Nb3V3SnGe (Pmm2)

The starting structure is that of Nb3Sn (Pm-3n), with 1/2 of the Nb replaced by V and 1/2 of the Sn replaced by Ge in one ordered arrangement.

We optimised the atoms and lattice with plane-wave PBE in GPAW, keeping the symmetry. For comparison we relaxed it with the machine-learned potential PET-OMat-S.

Computing times, on virtual CPUs of a shared server
Method | k-points | One run
PBE (GPAW) | 8×7×8 | 2.6 min on 8 CPUs
TPSS (VASP) | 8×7×8 | not given
PET-OMat-S | n/a | under 1 s on 1 CPU
One run is the wall time to compute the 8-atom cell from scratch, at fixed geometry with those k-points, plus any analysis of its bands, orbitals and charges, which differs between methods.

The density of states is a broadened average over interpolated bands, and can be 20% or more from the value at the Fermi level itself. The k-mesh alone can make changes of about 3% in the density of states, so its trend here is hardly resolved.

The crystal is orthorhombic (Pmm2). Its primitive cell in extended XYZ format, in Å:
8
Lattice="0 0 5.0913 5.1348 0 0 0 4.9974 0" pbc="T T T"
V 0 2.48 1.364
V 0 2.48 3.728
V 2.567 3.724 0
Ge 2.567 2.515 2.546
Nb 2.567 1.322 0
Nb 3.838 0.006 2.546
Nb 1.297 0.006 2.546
Sn 0 4.958 0

Formation energy (eV/atom): PBE gives −0.161, PET-OMat-S gives −0.140
Volume per atom (Å³): PBE gives 16.33, PET-OMat-S gives 16.49
Bulk modulus (GPa): PET-OMat-S gives 147
Density of states at E_F (states/eV per atom): PBE gives 1.35

It has no band gap in PBE, and the states at the Fermi level are mainly V d and Nb d.

At 0 K, PET-OMat-S finds no imaginary vibration in a supercell of 64 atoms.